Relaxed structures: TaNbO5

In TaNbO5, one Ta atom in 4 (7-fold site) was replaced by Zr or Mo. All runs used one cell of 28 atoms, in which the atoms and the lattice relaxed.

Zr substituting for Ta (7-fold site) in TaNbO5 (Pmm2), 1 in 4, spin-polarized, relaxed in PBE (VASP):
28
Lattice="-3.8637 0 -6.3053 3.8637 0 -6.3053 0 -7.4431 0" pbc="T T T"
O 0 0 -11.986
O 0 -5.163 -10.542
O 0 -2.28 -10.542
Zr 0 0 -9.74
Ta 0 -3.722 -9.28
O -1.93 -3.722 -9.041
O 1.93 -3.722 -9.041
O 0 -6.124 -8.11
O 0 -1.319 -8.11
O 0 -3.722 -7.144
Nb 0 -5.591 -6.339
Nb 0 -1.852 -6.339
O -1.937 -5.384 -6.145
O 1.937 -5.384 -6.145
O -1.937 -2.059 -6.145
O 1.937 -2.059 -6.145
O 0 0 -5.584
O 0 -5.204 -4.193
O 0 -2.239 -4.193
O -1.869 0 -3.652
O 1.869 0 -3.652
Ta 0 0 -3.35
Ta 0 -3.722 -2.995
O 0 -6.168 -1.828
O 0 -1.275 -1.828
O 0 -3.722 -0.893
Nb 0 -5.572 -0.023
Nb 0 -1.871 -0.023

Mo substituting for Ta (7-fold site) in TaNbO5 (Pmm2), 1 in 4, spin-polarized, relaxed in PBE (VASP):
28
Lattice="-3.8499 0 -6.2003 3.8499 0 -6.2003 0 -7.4163 0" pbc="T T T"
O 0 0 -11.598
O 0 -5.211 -10.338
O 0 -2.205 -10.338
Mo 0 0 -9.558
Ta 0 -3.708 -9.147
O -1.928 -3.708 -8.932
O 1.928 -3.708 -8.932
O 0 -6.185 -8.039
O 0 -1.232 -8.039
O 0 -3.708 -7.062
Nb 0 -5.555 -6.245
Nb 0 -1.861 -6.245
O -1.922 -5.414 -6.079
O 1.922 -5.414 -6.079
O -1.922 -2.003 -6.079
O 1.922 -2.003 -6.079
O 0 0 -5.475
O 0 -5.22 -4.142
O 0 -2.197 -4.142
O -1.947 0 -3.447
Ta 0 0 -3.383
O 1.947 0 -3.447
Ta 0 -3.708 -2.94
O 0 -6.167 -1.808
O 0 -1.249 -1.808
O 0 -3.708 -0.839
Nb 0 -5.553 -0.035
Nb 0 -1.863 -0.035
